Relaxed structures: GaIn4As2Sb3

A uniaxial stress strained GaIn4As2Sb3 along [100]. Positive strain is tensile. Indices refer to the conventional cell of the ordered crystal (I-4m2). The atoms and the rest of the lattice relaxed, so that the only stress is the imposed one.

GaIn4As2Sb3 (I-4m2), relaxed in r2SCAN (VASP):
{"group": "I-4m2", "cell": {"a": 4.462, "c": 31.322}, "sites": [["As", "4f", 0, 0.5, 0.5401], ["Ga", "2b", 0, 0, 0.5], ["In", "4e", 0, 0, 0.0874], ["In", "4e", 0, 0, 0.3042], ["Sb", "2d", 0, 0.5, 0.75], ["Sb", "4f", 0, 0.5, 0.1417]]}

GaIn4As2Sb3 (I-4m2), relaxed in PBEsol (VASP):
{"group": "I-4m2", "cell": {"a": 4.45, "c": 31.072}, "sites": [["As", "4f", 0, 0.5, 0.5401], ["Ga", "2b", 0, 0, 0.5], ["In", "4e", 0, 0, 0.0874], ["In", "4e", 0, 0, 0.3042], ["Sb", "2d", 0, 0.5, 0.75], ["Sb", "4f", 0, 0.5, 0.1417]]}

GaIn4As2Sb3 (I-4m2), relaxed in vdW-DF2 (VASP):
{"group": "I-4m2", "cell": {"a": 4.67, "c": 32.659}, "sites": [["As", "4f", 0, 0.5, 0.5409], ["Ga", "2b", 0, 0, 0.5], ["In", "4e", 0, 0, 0.0882], ["In", "4e", 0, 0, 0.3041], ["Sb", "2d", 0, 0.5, 0.75], ["Sb", "4f", 0, 0.5, 0.1421]]}

GaIn4As2Sb3 (I-4m2), +1% uniaxial strain along [100], relaxed in r2SCAN (VASP):
{"group": "Imm2", "cell": {"a": 4.46, "b": 4.507, "c": 31.162}, "sites": [["As", "2b", 0, 0.5, 0.0402], ["As", "2b", 0, 0.5, 0.4601], ["Ga", "2a", 0, 0, 0.4999], ["In", "2a", 0, 0, 0.0871], ["In", "2a", 0, 0, 0.3041], ["In", "2a", 0, 0, 0.6955], ["In", "2a", 0, 0, 0.9125], ["Sb", "2b", 0, 0.5, 0.2502], ["Sb", "2b", 0, 0.5, 0.6418], ["Sb", "2b", 0, 0.5, 0.8586]]}

GaIn4As2Sb3 (I-4m2), +1% uniaxial strain along [100], relaxed in PBEsol (VASP):
{"group": "Imm2", "cell": {"a": 4.448, "b": 4.495, "c": 30.903}, "sites": [["As", "2b", 0, 0.5, 0.0402], ["As", "2b", 0, 0.5, 0.4602], ["Ga", "2a", 0, 0, 0.4999], ["In", "2a", 0, 0, 0.0871], ["In", "2a", 0, 0, 0.3041], ["In", "2a", 0, 0, 0.6955], ["In", "2a", 0, 0, 0.9125], ["Sb", "2b", 0, 0.5, 0.2502], ["Sb", "2b", 0, 0.5, 0.6418], ["Sb", "2b", 0, 0.5, 0.8586]]}

GaIn4As2Sb3 (I-4m2), +1% uniaxial strain along [100], relaxed in vdW-DF2 (VASP):
{"group": "Imm2", "cell": {"a": 4.66, "b": 4.717, "c": 32.528}, "sites": [["As", "2b", 0, 0.5, 0.0411], ["As", "2b", 0, 0.5, 0.4593], ["Ga", "2a", 0, 0, 0.4997], ["In", "2a", 0, 0, 0.0879], ["In", "2a", 0, 0, 0.3039], ["In", "2a", 0, 0, 0.6957], ["In", "2a", 0, 0, 0.9116], ["Sb", "2b", 0, 0.5, 0.2503], ["Sb", "2b", 0, 0.5, 0.6424], ["Sb", "2b", 0, 0.5, 0.8582]]}

GaIn4As2Sb3 (I-4m2), +2% uniaxial strain along [100], relaxed in r2SCAN (VASP):
{"group": "Imm2", "cell": {"a": 4.459, "b": 4.552, "c": 30.993}, "sites": [["As", "2b", 0, 0.5, 0.0403], ["As", "2b", 0, 0.5, 0.4603], ["Ga", "2a", 0, 0, 0.4998], ["In", "2a", 0, 0, 0.0869], ["In", "2a", 0, 0, 0.3039], ["In", "2a", 0, 0, 0.6953], ["In", "2a", 0, 0, 0.9124], ["Sb", "2b", 0, 0.5, 0.2503], ["Sb", "2b", 0, 0.5, 0.6419], ["Sb", "2b", 0, 0.5, 0.8588]]}

GaIn4As2Sb3 (I-4m2), +2% uniaxial strain along [100], relaxed in PBEsol (VASP):
{"group": "Imm2", "cell": {"a": 4.448, "b": 4.539, "c": 30.722}, "sites": [["As", "2b", 0, 0.5, 0.0402], ["As", "2b", 0, 0.5, 0.4605], ["Ga", "2a", 0, 0, 0.4998], ["In", "2a", 0, 0, 0.0868], ["In", "2a", 0, 0, 0.3039], ["In", "2a", 0, 0, 0.6952], ["In", "2a", 0, 0, 0.9125], ["Sb", "2b", 0, 0.5, 0.2504], ["Sb", "2b", 0, 0.5, 0.6419], ["Sb", "2b", 0, 0.5, 0.8589]]}

GaIn4As2Sb3 (I-4m2), +2% uniaxial strain along [100], relaxed in vdW-DF2 (VASP):
{"group": "Imm2", "cell": {"a": 4.66, "b": 4.763, "c": 32.365}, "sites": [["As", "2b", 0, 0.5, 0.0412], ["As", "2b", 0, 0.5, 0.4595], ["Ga", "2a", 0, 0, 0.4996], ["In", "2a", 0, 0, 0.0877], ["In", "2a", 0, 0, 0.3037], ["In", "2a", 0, 0, 0.6955], ["In", "2a", 0, 0, 0.9116], ["Sb", "2b", 0, 0.5, 0.2504], ["Sb", "2b", 0, 0.5, 0.6425], ["Sb", "2b", 0, 0.5, 0.8584]]}

GaIn4As2Sb3 (I-4m2), +3% uniaxial strain along [100], relaxed in r2SCAN (VASP):
{"group": "Imm2", "cell": {"a": 4.459, "b": 4.597, "c": 30.822}, "sites": [["As", "2a", 0, 0, 0.0404], ["As", "2a", 0, 0, 0.4606], ["Ga", "2b", 0, 0.5, 0.4997], ["In", "2b", 0, 0.5, 0.0866], ["In", "2b", 0, 0.5, 0.3038], ["In", "2b", 0, 0.5, 0.6951], ["In", "2b", 0, 0.5, 0.9123], ["Sb", "2a", 0, 0, 0.2505], ["Sb", "2a", 0, 0, 0.6419], ["Sb", "2a", 0, 0, 0.8591]]}

GaIn4As2Sb3 (I-4m2), +3% uniaxial strain along [100], relaxed in PBEsol (VASP):
{"group": "Imm2", "cell": {"a": 4.445, "b": 4.584, "c": 30.548}, "sites": [["As", "2b", 0, 0.5, 0.0403], ["As", "2b", 0, 0.5, 0.4608], ["Ga", "2a", 0, 0, 0.4996], ["In", "2a", 0, 0, 0.0864], ["In", "2a", 0, 0, 0.3038], ["In", "2a", 0, 0, 0.695], ["In", "2a", 0, 0, 0.9125], ["Sb", "2b", 0, 0.5, 0.2506], ["Sb", "2b", 0, 0.5, 0.6419], ["Sb", "2b", 0, 0.5, 0.8592]]}

GaIn4As2Sb3 (I-4m2), +3% uniaxial strain along [100], relaxed in vdW-DF2 (VASP):
{"group": "Imm2", "cell": {"a": 4.659, "b": 4.81, "c": 32.197}, "sites": [["As", "2a", 0, 0, 0.0412], ["As", "2a", 0, 0, 0.4597], ["Ga", "2b", 0, 0.5, 0.4995], ["In", "2b", 0, 0.5, 0.0875], ["In", "2b", 0, 0.5, 0.3036], ["In", "2b", 0, 0.5, 0.6953], ["In", "2b", 0, 0.5, 0.9115], ["Sb", "2a", 0, 0, 0.2506], ["Sb", "2a", 0, 0, 0.6426], ["Sb", "2a", 0, 0, 0.8585]]}

GaIn4As2Sb3 (I-4m2), +3% uniaxial strain along [100], other dimensions held, relaxed in r2SCAN (VASP):
{"group": "Imm2", "cell": {"a": 4.463, "b": 4.597, "c": 31.322}, "sites": [["As", "2a", 0, 0, 0.0406], ["As", "2a", 0, 0, 0.4602], ["Ga", "2b", 0, 0.5, 0.4998], ["In", "2b", 0, 0.5, 0.087], ["In", "2b", 0, 0.5, 0.3037], ["In", "2b", 0, 0.5, 0.6952], ["In", "2b", 0, 0.5, 0.9121], ["Sb", "2a", 0, 0, 0.2505], ["Sb", "2a", 0, 0, 0.6421], ["Sb", "2a", 0, 0, 0.8588]]}

GaIn4As2Sb3 (I-4m2), +3% uniaxial strain along [100], other dimensions held, relaxed in PBEsol (VASP):
{"group": "Imm2", "cell": {"a": 4.45, "b": 4.584, "c": 31.071}, "sites": [["As", "2b", 0, 0.5, 0.0406], ["As", "2b", 0, 0.5, 0.4604], ["Ga", "2a", 0, 0, 0.4996], ["In", "2a", 0, 0, 0.0869], ["In", "2a", 0, 0, 0.3037], ["In", "2a", 0, 0, 0.6952], ["In", "2a", 0, 0, 0.9121], ["Sb", "2b", 0, 0.5, 0.2505], ["Sb", "2b", 0, 0.5, 0.6422], ["Sb", "2b", 0, 0.5, 0.8589]]}

GaIn4As2Sb3 (I-4m2), +3% uniaxial strain along [100], other dimensions held, relaxed in vdW-DF2 (VASP):
{"group": "Imm2", "cell": {"a": 4.67, "b": 4.81, "c": 32.654}, "sites": [["As", "2a", 0, 0, 0.0414], ["As", "2a", 0, 0, 0.4594], ["Ga", "2b", 0, 0.5, 0.4996], ["In", "2b", 0, 0.5, 0.0877], ["In", "2b", 0, 0.5, 0.3036], ["In", "2b", 0, 0.5, 0.6955], ["In", "2b", 0, 0.5, 0.9113], ["Sb", "2a", 0, 0, 0.2505], ["Sb", "2a", 0, 0, 0.6427], ["Sb", "2a", 0, 0, 0.8584]]}
